MgCd7SSe7 (P3m1)

The starting structure is that of CdSe (P6_3mc), with 1/8 of the Cd replaced by Mg and 1/8 of the Se replaced by S in one ordered arrangement.

r2SCAN: meta-GGA DFT (our DFT code), gave the structure
HSE06: hybrid DFT (VASP), at the r2SCAN geometry

Computing times, on virtual CPUs of a shared AMD EPYC server
Method | k-points | One run
r2SCAN (our DFT code) | 7×7×1 | 67 s on 2 CPUs
r2SCAN+rVV10 (our DFT code) | 7×7×1 | 31 s on 2 CPUs
HLE17 (VASP) | 7×7×1 | not given
HSE06 (VASP) | 4×4×1 | not given
HSEsol+SOC (our DFT code) | 4×4×1 | 3.1 min on 12 CPUs
One run is the wall time to compute the 16-atom cell from scratch, at fixed geometry with those k-points, plus any analysis of its bands, orbitals and charges, which differs between methods.

The formation energy's elemental references include the S8 molecule. For the thermal conductivity, force constants were fitted to randomly displaced supercells, with k-meshes of their own, for the phonons' Boltzmann equation with three-phonon, four-phonon and isotope scattering. The crystal is perfect, ordered and at its 0 K volume, and conduction and scattering by electrons are left out. With r2SCAN or PBEsol, half of about 90 measured crystals came within a fifth and nine in ten within a factor of 2, not counting the softest and most anharmonic, for which no value is given. A random alloy can conduct several times less than an ordered one, and tens of times less if its masses differ widely. A learned potential lacks long-range dipole forces, and is typically 10 to 25% from DFT.

The crystal is trigonal (P3m1). Its primitive cell in extended XYZ format, in Å:
16
Lattice="4.3027 0 0 -2.1514 3.7263 0 0 0 28.0369" pbc="T T T"
Mg 0 0 3.561
S 2.151 1.242 9.607
Se 0 0 6.142
Se 2.151 1.242 2.8
Se 0 0 13.002
Se 0 0 20.132
Se 2.151 1.242 16.566
Se 0 0 27.264
Se 2.151 1.242 23.698
Cd 2.151 1.242 7.059
Cd 0 0 10.338
Cd 2.151 1.242 13.907
Cd 0 0 17.473
Cd 2.151 1.242 21.039
Cd 0 0 24.605
Cd 2.151 1.242 0.141

Property | Method and value
Band gap (eV) | r2SCAN gives 1.24, HSE06 gives 1.71
Formation energy (eV/atom) | r2SCAN gives −0.856
Volume per atom (Å³) | r2SCAN gives 28.09
Mean lattice thermal conductivity at 300 K (W/(m K)) | r2SCAN gives 5.12

In r2SCAN the gap is direct; the valence edge is mainly Se p; the conduction edge is mainly Cd s and Se s. PBEsol in our DFT code disagrees on the band gap, giving 0.67 eV. Local-orbital WC in the program SIESTA disagrees on the band gap, giving 0.77 eV.

At 0 K, r2SCAN finds no imaginary vibration at the zone centre, though PBEsol in our DFT code finds a vibration that is very soft or unstable.